Relaxed structures: CsRbB2C14

One point defect at a time was put into CsRbB2C14: B vacancy; B interstitial. The perfect cell has 36 atoms. Its lattice was held, and the atoms relaxed.

CsRbB2C14 (Cm), relaxed in PBEsol (VASP):
{"group": "Cm", "cell": {"a": 10.104, "b": 11.542, "c": 5.057, "beta": 120.03}, "sites": [["B", "4b", 0.4195, 0.2529, 0.1695], ["C", "4b", 0.0857, 0.2536, 0.8355], ["C", "4b", 0.0901, 0.2526, 0.3399], ["C", "4b", 0.1698, 0.2548, 0.6671], ["C", "4b", 0.1699, 0.2548, 0.1727], ["C", "4b", 0.334, 0.2545, 0.3401], ["C", "4b", 0.334, 0.2545, 0.8274], ["C", "4b", 0.4176, 0.2517, 0.6676], ["Cs", "2a", 0.2256, 0, 0.9758], ["Rb", "2a", 0.2334, 0.5, 0.9844]]}

A neutral B vacancy in CsRbB2C14 (Cm), 36-atom cell, spin-polarized, relaxed in PBEsol (VASP):
35
Lattice="5.7709 2.5283 4.3739 -5.7709 2.5283 4.3739 0 -5.0567 8.7479" pbc="T T T"
C 0.022 0.007 1.418
C -0.031 -0.023 2.892
C -0.05 -1.253 3.641
C -0.063 1.203 3.627
Rb -2.923 2.488 4.386
C -0.049 -1.285 5.082
C -0.052 1.204 5.06
C -0.03 -2.552 5.848
C -0.024 -0.035 5.774
C -0.044 2.462 5.786
C 0.008 2.541 7.234
C 0.044 -2.518 7.311
B 0.035 0.01 7.268
C 0.02 3.808 7.856
C 0.059 -1.272 8.046
C 0.047 1.315 8.011
C 0.106 -3.684 8.071
Rb 2.896 0.033 8.867
Cs -2.882 0.041 8.994
C 0.024 3.853 9.344
C 0.052 1.304 9.447
C 0.057 -3.76 9.464
C 0.058 -1.25 9.479
C 0.02 2.569 10.103
C 0.019 -2.5 10.172
C 0.047 0.028 10.216
B -0.02 2.514 11.645
B -0.056 -2.532 11.665
C -0.012 0 11.7
C -0.06 -1.236 12.427
C -0.028 1.202 12.468
Cs 2.908 -2.45 13.094
C -0.058 -1.295 13.881
C -0.04 1.185 13.964
C -0.034 -0.122 14.668

A neutral B interstitial in CsRbB2C14 (Cm), 36-atom cell, spin-polarized, relaxed in PBEsol (VASP):
37
Lattice="5.7709 2.5283 4.3739 -5.7709 2.5283 4.3739 0 -5.0567 8.7479" pbc="T T T"
C 0.063 0.033 1.429
C 0.006 0.032 2.899
C -0.054 -1.202 3.629
C -0.005 1.263 3.632
C -0.094 -1.22 5.063
C -0.081 1.282 5.064
Cs 2.885 2.135 5.159
C -0.117 -2.499 5.8
C -0.081 0.03 5.762
C -0.063 2.561 5.803
C -0.089 -2.496 7.274
B 0.001 0.03 7.254
C -0.006 2.561 7.273
C -0.105 -3.729 8.01
C 0.012 -1.267 8.004
C 0.054 1.326 8.003
C 0.005 3.792 8.006
Rb 2.885 -0.05 8.698
Cs -2.885 -0.107 8.945
C 0.013 -3.745 9.443
C 0.084 -1.25 9.438
C 0.094 1.308 9.437
C 0.081 3.811 9.438
C 0.093 -2.499 10.136
C 0.081 2.559 10.136
C 0.117 0.029 10.174
B 0.122 -2.498 11.633
C 0.089 0.033 11.648
B -0.001 2.559 11.628
B 2.885 -0.697 11.764
C 0.105 -1.2 12.384
C -0.012 1.261 12.378
Rb -2.885 -2.268 13.269
C -0.013 -1.217 13.817
C -0.084 1.279 13.811
C -0.093 0.03 14.51
B -0.122 0.03 16.007
